Relaxed structures: In2Ga4Se3S3

The amount of Si in In2Ga4Se3S3 was varied, by putting it in place of one Ga atom (next to 1 In, 2 S and 1 Se) in cells of 36, 24 and 12 atoms. In each cell the atoms and the lattice relaxed.

Si substituting for Ga (next to 1 In, 2 S and 1 Se) in In2Ga4Se3S3 (Cm), 8.33% Si, relaxed in r2SCAN+D3(BJ) (VASP):
36
Lattice="2.1443 3.7714 -8.0042 -9.7567 -1.8843 -0.0265 -2.1432 7.529 7.9979" pbc="T T T"
Ga -7.617 1.897 -6.613
S -3.391 1.881 -5.76
Se -6.463 3.77 -5.537
Se -0.005 3.782 -5.437
Se -5.47 5.656 -2.459
S -2.218 7.522 -2.5
S -8.521 0.013 -2.408
Se -5.365 1.884 -2.381
S -8.564 3.748 -2.391
S -2.276 3.654 -2.393
Si -3.202 1.888 -1.491
Ga -3.239 5.686 -1.456
Ga -6.541 7.531 -1.263
Ga -6.503 -0.049 -1.239
In 0.027 3.744 -1.176
Ga -6.532 3.808 -1.241
In -0.03 7.525 -1.2
In -3.228 1.89 1.12
Ga -6.506 -0.018 1.209
Ga -6.51 3.783 1.207
In -3.244 5.685 1.155
Ga -6.51 7.531 1.193
In -3.24 9.384 1.153
Ga -9.759 1.88 1.4
Ga -9.783 5.649 1.387
S -5.511 1.883 2.188
S -5.537 5.658 2.245
Se -8.621 7.536 2.44
Se -8.616 3.769 2.45
Se -2.145 3.765 2.569
Se -2.127 7.535 2.638
Se -7.598 5.628 5.544
S -10.741 3.763 5.613
S -4.427 7.646 5.607
Ga -5.368 5.6 6.548
In -2.122 7.561 6.809

Si substituting for Ga (next to 1 In, 2 S and 1 Se) in In2Ga4Se3S3 (Cm), 8.33% Si, relaxed in PBE+D3(BJ) (VASP):
36
Lattice="2.1507 3.7823 -7.9213 -9.8002 -1.8898 -0.0301 -2.1499 7.5523 7.9157" pbc="T T T"
Ga -4.383 3.763 -6.705
Ga -7.659 1.901 -6.527
S -3.406 1.885 -5.656
Se -6.495 3.778 -5.428
Se -0.015 3.793 -5.327
Se -5.496 5.672 -2.496
S -2.223 7.545 -2.529
S -8.557 0.014 -2.437
Se -5.385 1.891 -2.412
S -2.284 3.656 -2.417
S -8.599 3.759 -2.413
Si -3.221 1.894 -1.495
Ga -3.255 5.702 -1.466
Ga -6.569 7.556 -1.273
Ga -6.532 -0.047 -1.246
Ga -6.556 3.82 -1.244
In 0.027 3.753 -1.181
In -0.032 7.546 -1.205
In -3.243 1.895 1.124
Ga -6.535 3.797 1.219
In -3.259 5.702 1.16
Ga -6.537 7.556 1.195
In -3.255 9.412 1.155
Ga -9.805 1.883 1.404
Ga -9.83 5.665 1.39
S -5.532 1.887 2.213
S -5.558 5.679 2.27
Se -8.655 3.78 2.477
Se -8.658 7.559 2.463
Se -2.159 3.775 2.596
Se -2.143 7.558 2.666
Se -7.634 5.649 5.421
S -10.785 3.774 5.506
S -4.441 7.681 5.498
Ga -5.394 5.621 6.451
In -2.128 7.586 6.72

Si substituting for Ga (next to 1 In, 2 S and 1 Se) in In2Ga4Se3S3 (Cm), 12.5% Si, relaxed in r2SCAN+D3(BJ) (VASP):
24
Lattice="-0.0411 7.578 0.0146 2.1507 -0.027 -7.9912 -9.71 -1.8411 -0.0129" pbc="T T T"
In -1.097 5.665 -6.86
Ga -4.341 0.038 -6.776
In -1.12 1.876 -6.847
Ga -4.352 3.786 -6.752
Ga -7.583 1.93 -6.584
Ga -7.619 5.708 -6.569
S -3.379 5.707 -5.791
S -3.384 1.909 -5.703
Se -6.447 0.024 -5.527
Se -6.458 3.826 -5.507
Se 0 -0.023 -5.414
Se -0.011 3.779 -5.416
Se -5.462 1.938 -2.451
S -2.274 -0.101 -2.394
S -8.55 0.015 -2.38
S -8.517 3.84 -2.366
S -2.294 3.932 -2.382
Se -5.379 5.73 -2.338
Ga -3.217 1.906 -1.461
Si -3.197 5.695 -1.471
In 0.01 -0.05 -1.176
Ga -6.508 0.08 -1.233
Ga -6.492 3.779 -1.205
In 0.006 3.777 -1.189

Si substituting for Ga (next to 1 In, 2 S and 1 Se) in In2Ga4Se3S3 (Cm), 12.5% Si, relaxed in PBE+D3(BJ) (VASP):
24
Lattice="-0.037 7.6032 0.013 2.1603 -0.0244 -7.9078 -9.7478 -1.8527 -0.0106" pbc="T T T"
In -1.125 1.884 -6.769
In -1.094 5.687 -6.773
Ga -4.353 0.036 -6.677
Ga -4.365 3.795 -6.659
Ga -7.613 1.937 -6.487
Ga -7.648 5.724 -6.477
S -3.382 5.721 -5.684
S -3.391 1.914 -5.591
Se -6.47 0.02 -5.412
Se -6.477 3.84 -5.391
Se -0.007 -0.019 -5.304
Se -0.016 3.791 -5.306
Se -5.491 1.936 -2.487
S -2.278 -0.12 -2.424
S -8.585 0.009 -2.397
S -8.542 3.852 -2.39
S -2.294 3.961 -2.41
Se -5.393 5.744 -2.368
Ga -3.227 1.912 -1.486
Si -3.208 5.715 -1.475
In 0.009 -0.052 -1.181
Ga -6.531 0.074 -1.231
Ga -6.511 3.787 -1.209
In 0.011 3.797 -1.193

Si substituting for Ga (next to 1 In, 2 S and 1 Se) in In2Ga4Se3S3 (Cm), 25% Si, relaxed in r2SCAN+D3(BJ) (VASP):
12
Lattice="0 3.9371 0 -2.1544 0 7.9075 9.4676 -1.9686 -0.0653" pbc="T T T"
In 6.319 0 1.029
Ga 3.181 1.969 1.238
Ga 0.027 0 1.408
S 4.094 0 2.202
Se 7.339 1.969 2.445
Se 1.076 1.969 2.457
Se 2.072 0 5.535
S -1.022 1.969 5.556
S 4.99 1.969 5.562
Si 4.288 0 6.34
In 7.331 1.969 6.649
Ga 1.029 1.969 6.7

Si substituting for Ga (next to 1 In, 2 S and 1 Se) in In2Ga4Se3S3 (Cm), 25% Si, relaxed in PBE+D3(BJ) (VASP):
12
Lattice="0 3.9505 0 -2.1699 0 7.8183 9.508 -1.9753 -0.0721" pbc="T T T"
In 6.341 0 1.016
Ga 3.198 1.975 1.25
Ga 0.015 0 1.417
S 4.12 0 2.228
Se 1.08 1.975 2.484
Se 7.355 1.975 2.461
Se 2.077 0 5.413
S 5.005 1.975 5.442
S -1.031 1.975 5.451
Si 4.304 0 6.23
In 7.356 1.975 6.549
Ga 1.038 1.975 6.607
